Relaxed structures: MoVP2I2

Hydrostatic pressure was applied to MoVP2I2. The atoms and the lattice relaxed at each pressure.

MoVP2I2 (P-6m2), spin-polarized, unstable to distortion according to a learned potential, relaxed in rev-vdW-DF2 (VASP):
{"group": "P-6m2", "cell": {"a": 3.654, "c": 12.377}, "sites": [["I", "2g", 0, 0, 0.1496], ["Mo", "1c", "1/3", "2/3", 0], ["P", "2h", "1/3", "2/3", 0.4097], ["V", "1b", 0, 0, 0.5]]}

MoVP2I2 (P-6m2), spin-polarized, unstable to distortion according to a learned potential, relaxed in LDA (SIESTA) (doubtful):
{"group": "P-6m2", "cell": {"a": 3.503, "c": 12.247}, "sites": [["I", "2g", 0, 0, 0.159], ["Mo", "1c", "1/3", "2/3", 0], ["P", "2h", "1/3", "2/3", 0.4062], ["V", "1b", 0, 0, 0.5]]}

MoVP2I2 (P-6m2), at 0.5 GPa, spin-polarized, relaxed in rev-vdW-DF2 (VASP):
{"group": "P-6m2", "cell": {"a": 3.64, "c": 12.264}, "sites": [["I", "2g", 0, 0, 0.1513], ["Mo", "1c", "1/3", "2/3", 0], ["P", "2h", "1/3", "2/3", 0.4087], ["V", "1b", 0, 0, 0.5]]}

MoVP2I2 (P-6m2), at 0.5 GPa, spin-polarized, relaxed in LDA (SIESTA) (doubtful):
{"group": "P-6m2", "cell": {"a": 3.468, "c": 12.159}, "sites": [["I", "2g", 0, 0, 0.162], ["Mo", "1c", "1/3", "2/3", 0], ["P", "2h", "1/3", "2/3", 0.404], ["V", "1b", 0, 0, 0.5]]}

MoVP2I2 (P-6m2), at 1 GPa, spin-polarized, relaxed in rev-vdW-DF2 (VASP):
{"group": "P-6m2", "cell": {"a": 3.628, "c": 12.17}, "sites": [["I", "2g", 0, 0, 0.1528], ["Mo", "1c", "1/3", "2/3", 0], ["P", "2h", "1/3", "2/3", 0.4078], ["V", "1b", 0, 0, 0.5]]}

MoVP2I2 (P-6m2), at 1 GPa, spin-polarized, relaxed in LDA (SIESTA) (doubtful):
{"group": "P-6m2", "cell": {"a": 3.447, "c": 12.088}, "sites": [["I", "2g", 0, 0, 0.1636], ["Mo", "1c", "1/3", "2/3", 0], ["P", "2h", "1/3", "2/3", 0.4023], ["V", "1b", 0, 0, 0.5]]}

MoVP2I2 (P-6m2), at 1.5 GPa, spin-polarized, relaxed in rev-vdW-DF2 (VASP):
{"group": "P-6m2", "cell": {"a": 3.614, "c": 12.094}, "sites": [["I", "2g", 0, 0, 0.1542], ["Mo", "1c", "1/3", "2/3", 0], ["P", "2h", "1/3", "2/3", 0.407], ["V", "1b", 0, 0, 0.5]]}

MoVP2I2 (P-6m2), at 1.5 GPa, spin-polarized, relaxed in LDA (SIESTA) (doubtful):
{"group": "P-6m2", "cell": {"a": 3.43, "c": 12.041}, "sites": [["I", "2g", 0, 0, 0.1647], ["Mo", "1c", "1/3", "2/3", 0], ["P", "2h", "1/3", "2/3", 0.401], ["V", "1b", 0, 0, 0.5]]}
